Relaxed structures: Ti4Ge3Si5

In Ti4Ge3Si5, one Ge atom in 9 (site 2 of 3) was replaced by Al or Sb. All runs used one cell of 36 atoms, in which the atoms and the lattice relaxed.

Al substituting for Ge (site 2 of 3) in Ti4Ge3Si5 (C2), 1 in 9, relaxed in r2SCAN:
36
Lattice="0 -8.375 0 7.3059 4.1875 -0.0022 -2.4378 4.1875 8.6347" pbc="T T T"
Ge 2.506 -5.606 0.003
Ti 0.032 -4.217 0.001
Ti 4.871 -4.127 -0.001
Ge 2.427 -2.817 0.004
Ge 4.871 -1.337 -0.001
Ti 2.403 -0.029 -0.001
Al 4.871 1.382 -0.001
Si 6.066 0.711 2.146
Si 1.191 -4.918 2.19
Si 3.645 -3.478 2.164
Ti 1.22 -2.076 2.165
Ti 6.098 -2.099 2.161
Si 3.634 -0.673 2.172
Si 1.213 0.712 2.166
Ti 3.641 2.109 2.224
Si 6.03 3.442 2.177
Si -0.001 -5.552 4.317
Ti 2.434 -4.187 4.311
Ge -0.001 -2.814 4.317
Si 2.436 -1.372 4.297
Ti -0.001 -0.005 4.317
Ti 4.87 0 4.321
Ge 2.425 1.381 4.334
Si 4.867 2.816 4.335
Ge 4.878 5.569 4.298
Ti 3.662 -2.079 6.408
Si -1.193 3.457 6.444
Ti -1.223 -2.076 6.469
Si 1.273 -0.746 6.455
Si -1.216 0.712 6.468
Si 3.658 0.71 6.468
Ti 1.205 2.089 6.471
Si 3.669 3.515 6.46
Si 1.237 4.899 6.485
Ge -2.43 -2.817 8.63
Ge 4.797 6.957 8.629

Al substituting for Ge (site 2 of 3) in Ti4Ge3Si5 (C2), 1 in 9, relaxed in PBEsol:
36
Lattice="0 -8.3145 0 7.2678 4.1573 -0.0026 -2.4257 4.1573 8.6065" pbc="T T T"
Ge 2.485 -5.567 0.005
Ti 0.031 -4.185 0.001
Ti 4.845 -4.098 -0.002
Ge 2.415 -2.789 0.002
Ge 4.845 -1.338 -0.002
Al 4.845 1.378 -0.002
Si 6.037 0.696 2.141
Si 1.186 -4.871 2.181
Si 3.625 -3.46 2.156
Ti 1.214 -2.063 2.157
Ti 6.066 -2.083 2.154
Si 3.614 -0.665 2.164
Si 1.205 0.696 2.158
Ti 3.623 2.094 2.213
Si 6.004 3.43 2.168
Si -0.002 -5.522 4.303
Ti 2.421 -4.157 4.297
Ge -0.002 -2.786 4.303
Si 2.422 -1.372 4.284
Ti -0.002 -0.004 4.303
Ti 4.844 0 4.306
Ge 2.413 1.379 4.319
Si 4.843 2.785 4.319
Ge 4.852 5.536 4.284
Ti -1.217 -2.063 6.448
Ti 3.642 -2.064 6.39
Si 1.261 -0.728 6.435
Si -1.208 0.696 6.447
Si 3.64 0.698 6.447
Ti 1.199 2.074 6.449
Si -1.189 3.444 6.425
Si 3.65 3.492 6.439
Si 1.228 4.853 6.462
Ge -2.418 -2.789 8.604
Ti -0.034 4.13 8.605
Ge 4.78 6.905 8.598

Sb substituting for Ge (site 2 of 3) in Ti4Ge3Si5 (C2), 1 in 9, relaxed in r2SCAN:
36
Lattice="0 -8.4275 0 7.354 4.2137 0.0073 -2.4427 4.2137 8.6374" pbc="T T T"
Ge 0.008 -7.051 0.004
Ge 2.404 -5.555 0.011
Ti 0.012 -4.23 0.008
Ti 4.903 -4.214 0.005
Ge 4.903 -1.461 0.005
Sb 4.903 1.36 0.005
Si 1.199 -4.953 2.21
Si 3.677 -3.487 2.165
Ti 1.238 -2.097 2.176
Ti 6.143 -2.101 2.179
Si 3.636 -0.741 2.205
Si 1.237 0.723 2.172
Si 6.215 0.659 2.245
Ti 3.655 2.144 2.219
Si 6.102 3.506 2.204
Si 0.004 -5.596 4.32
Ti 2.461 -4.212 4.318
Ge 0.004 -2.771 4.32
Si 2.451 -1.372 4.319
Ti 0.004 0.011 4.32
Ti 4.901 0.002 4.329
Ge 2.453 1.392 4.339
Si 4.912 2.842 4.328
Ge 4.91 5.606 4.308
Si 1.147 -3.554 6.402
Ti 3.707 -2.07 6.428
Si 1.261 -0.707 6.443
Si -1.191 3.474 6.43
Si 3.726 3.473 6.442
Ti -1.23 -2.096 6.464
Si -1.228 0.723 6.467
Si 3.686 0.726 6.482
Ti 1.22 2.113 6.468
Ge 0.001 1.376 8.636
Ge -2.396 2.873 8.629
Ti -0.003 4.197 8.632

Sb substituting for Ge (site 2 of 3) in Ti4Ge3Si5 (C2), 1 in 9, relaxed in PBEsol:
36
Lattice="0 -8.3557 0 7.3128 4.1779 0.0053 -2.4313 4.1779 8.6151" pbc="T T T"
Ge 0.007 -6.981 0.004
Ge 2.39 -5.516 0.01
Ti 0.011 -4.191 0.009
Ti 4.875 -4.177 0.004
Ge 4.875 -1.456 0.004
Sb 4.875 1.356 0.004
Si 1.197 -4.899 2.201
Si 3.654 -3.47 2.157
Ti 1.23 -2.08 2.169
Ti 6.108 -2.084 2.172
Si 3.621 -0.722 2.194
Si 6.173 0.648 2.235
Si 1.227 0.705 2.165
Ti 3.635 2.122 2.211
Si 6.071 3.482 2.194
Si 0.003 -5.556 4.308
Ti 2.446 -4.173 4.306
Ge 4.882 -2.79 4.295
Ge 0.003 -2.742 4.308
Si 2.438 -1.369 4.306
Ti 0.003 0.012 4.308
Ti 4.873 0.005 4.316
Ge 2.437 1.388 4.327
Si 4.881 2.808 4.316
Si 1.146 -3.529 6.387
Ti -1.224 -2.08 6.448
Ti 3.684 -2.056 6.411
Si 1.249 -0.696 6.428
Si -1.191 3.456 6.416
Si 3.698 3.456 6.428
Si -1.221 0.705 6.451
Si 3.665 0.708 6.465
Ti 1.211 2.094 6.451
Ge -0.001 1.375 8.613
Ge -2.384 2.84 8.607
Ti -0.005 4.165 8.608
